Orthorhombic BaGdAgTe3 from first principles

The starting structure is that of BaGdAuSe3 (Cmcm), with Se replaced by Te, and Au replaced by Ag.

VASP relaxed the atoms and the lattice in PBE+U, with PBE PAW potentials (Ag, Te, Ba_sv_GW, Gd), a 520 eV cutoff, Gaussian smearing of 0.05 eV, U = 6 eV on Gd f and 5×5×2 k-points along the computed cell's own vectors. The spins are collinear and spin–orbit coupling is left out, so no moment has an orbital part. An atom's moment is the part within a sphere round it, so the atoms' moments needn't add up to the cell's. In a test, a search of spin orders like the one below ended with antiparallel spins for three in four known antiferromagnets, and with parallel ones for seven in eight ferromagnets.

Computing times, on virtual CPUs of a shared server
Method | k-points | Work | Runs | Total CPU time
PBE+U (VASP) | 5×5×2 | 1 cell of 12 atoms, relaxed | 6 | 13 h
A total includes any relaxation, mostly from another method's geometry, and further runs for band edges, spin states, other properties or references, whose cells and meshes can differ.

The PBE+U formation energy is against the pure elements, each relaxed by the same method. It includes the fitted corrections of Wang et al. (2021) that the Materials Project uses: −0.422 eV for each Te. In a test on known compounds, such values lay typically 0.05 eV per atom from measured enthalpies, and over 0.18 in one case of ten. It doesn't show whether the crystal is stable against other compounds.

The crystal is orthorhombic (Cmcm). Its 12-atom cell in POSCAR format:
BaGdAgTe3
1.0
2.2776 -7.5834 0
2.2776 7.5834 0
0 0 11.5823
Ag Te Ba Gd
2 6 2 2
Direct
0.5296 0.4704 0.25
0.4704 0.5296 0.75
0.0816 0.9184 0.75
0.9184 0.0816 0.25
0.6391 0.3609 0.0539
0.6391 0.3609 0.4461
0.3609 0.6391 0.5539
0.3609 0.6391 0.9461
0.7558 0.2442 0.75
0.2442 0.7558 0.25
0 0 0
0 0 0.5

Spin moments in μB, in the same order of atoms:
PBE+U: −0.01 −0.01 −0.02 −0.02 −0.03 −0.03 −0.03 −0.03 0.00 0.00 6.88 6.88

Net spin moment of the 12-atom cell: PBE+U gives 14.00 μB
Formation energy: PBE+U gives −1.478 eV/atom
Volume: PBE+U gives 33.34 Å³ per atom

In PBE+U the state given has parallel spins, and a gap at the computed k-points. Its spins started with sizes of 7 μB on Gd. The crystal was first relaxed from a start with parallel spins, and two other patterns of signs were then tried at that geometry. The first state is the one given. The nearest other had antiparallel spins that cancel, and lay within 1 meV per atom of Gd of it, above or below. So small a difference leaves the true order open. The relaxation kept the symmetry of the atoms and their starting spins. Any distortions of under 0.02 Å were then averaged out.